AgVTe3O12 (P2)

The starting structure is that of LiSbTe3O12 (P2), with Sb replaced by V, and Li replaced by Ag.

Method
VASP relaxed the atoms and the lattice in PBE+U, with PBE PAW potentials (O, V_pv, Ag, Te), a 520 eV cutoff, Gaussian smearing of 0.05 eV, U = 3.25 eV on V d and 5×3×4 k-points along the computed cell's own vectors. r2SCAN was run once at that geometry, with no U, from the same starting spins. The spins are collinear and spin–orbit coupling is left out, so no moment has an orbital part. An atom's moment is the part within a sphere round it, so the atoms' moments needn't add up to the cell's.

Computing times, on virtual CPUs of a shared Intel Xeon server
Method | k-points | Work | Runs | Total CPU time
PBE+U (VASP) | 5×3×4 | 1 cell of 17 atoms, relaxed | 5 | 54 min
r2SCAN (VASP) | 5×3×4 | 1 cell of 17 atoms, fixed geometry | 1 | 33 min
A total includes any relaxation, mostly from another method's geometry, and further runs for band edges, spin states, other properties or references, whose cells and meshes can differ.

In a metal, r2SCAN tends to overstate moments. The PBE+U formation energy is against the pure elements, each relaxed by the same method but with no U on V. It includes the fitted corrections of Wang et al. (2021) that the Materials Project uses: −0.687 eV for each O and −1.700 eV for each V. In a test on known compounds, such values lay typically 0.05 eV per atom from measured enthalpies, and over 0.18 in one case of ten. It doesn't show whether the crystal is stable against other compounds.

Results
Property | Method and value
Net spin moment of the 17-atom cell | PBE+U gives 0.00 μB, r2SCAN gives 0.00 μB
Formation energy | PBE+U gives −1.418 eV/atom
Volume | PBE+U gives 13.55 Å³ per atom

In PBE+U the state given has no atom with a moment of 0.1 μB or more, and no gap or one of under 0.1 eV. Its spins started with sizes of 3 μB on V. The crystal was relaxed from a start with parallel spins. No antiparallel start was tried, and one might keep its moments. The relaxation kept the symmetry of the atoms and their starting spins. Any distortions of under 0.02 Å were then averaged out.

Structure
The crystal is monoclinic (P2). Its 17-atom cell in fractional coordinates:
a, b, c = 5.18, 8.461, 5.273 Å; α, β, γ = 90°, 94.56°, 90°
O 0.2969 0.4185 0.1714
O 0.256 0.7447 0.0986
O 0.1921 0.0574 0.1997
O 0.7427 0.2455 0.3697
O 0.805 0.9262 0.2942
O 0.7007 0.5667 0.3328
O 0.2993 0.5667 0.6672
O 0.195 0.9262 0.7058
O 0.2573 0.2455 0.6303
O 0.8079 0.0574 0.8003
O 0.744 0.7447 0.9014
O 0.7031 0.4185 0.8286
V 0 0.9007 0
Ag 0.5 0.8261 0.5
Te 0.5 0.5848 0
Te 0.5 0.3955 0.5
Te 0 0.0875 0.5

Spin moments in μB, in the same order of atoms:
PBE+U: 0.00 0.00 0.00 0.00 0.00 0.00 0.00 0.00 0.00 0.00 0.00 0.00 0.00 0.00 0.00 0.00 0.00
r2SCAN: 0.00 0.00 0.00 0.00 0.00 0.00 0.00 0.00 0.00 0.00 0.00 0.00 0.00 0.00 0.00 0.00 0.00